Orthorhombic Sc4In3Ge from first principles

Sc4In3Ge was modelled from Sc4Ga3Ge (Pmm2) by replacing Ga by In.

VASP relaxed the cell in r2SCAN, with PBE PAW potentials (Sc_sv, Ge_d, In_d), a 500 eV cutoff, Gaussian smearing of 0.1 eV. A copy was also relaxed with PBEsol (GPAW) and the machine-learned potential MACE-MPA-0.

Computing times, on virtual CPUs of a shared Intel Xeon server
Method | k-points | One run
r2SCAN (VASP) | 10×10×4 | not given
r2SCAN (GPAW) | 10×10×4 | 8.5 min on 8 CPUs
PBEsol (GPAW) | 10×10×4 | 3.7 min on 8 CPUs
MACE-MPA-0 | n/a | under 1 s on 1 CPU
One run is the wall time to compute the 8-atom cell from scratch, at fixed geometry with those k-points, plus any analysis of its bands, orbitals and charges, which differs between methods.

The density of states is a broadened average over interpolated bands, and can be 20% or more from the value at the Fermi level itself.

{"space_group": "Pmm2 (No. 25)", "abc_angstrom": [4.047, 4.259, 10.663], "angles": [90, 90, 90], "sites": [["Sc", "1a", 0, 0, 0.0057], ["Sc", "1b", 0, 0.5, 0.5026], ["Sc", "1c", 0.5, 0, 0.2637], ["Sc", "1d", 0.5, 0.5, 0.7834], ["In", "1a", 0, 0, 0.7315], ["In", "1b", 0, 0.5, 0.2235], ["In", "1c", 0.5, 0, 0.5442], ["Ge", "1d", 0.5, 0.5, 0.0466]]}

Formation energy (eV/atom): r2SCAN gives −0.548, PBEsol gives −0.503, MACE-MPA-0 gives −0.433
Volume per atom (Å³): r2SCAN gives 22.97, PBEsol gives 22.13, MACE-MPA-0 gives 23.01
Bulk modulus (GPa): MACE-MPA-0 gives 64
Density of states at E_F (states/eV per atom): r2SCAN gives 0.80, PBEsol gives 0.88

It has no band gap in r2SCAN, and the states at the Fermi level are mainly Sc d.

At 0 K, MACE-MPA-0 finds no imaginary vibration in a supercell of 32 atoms.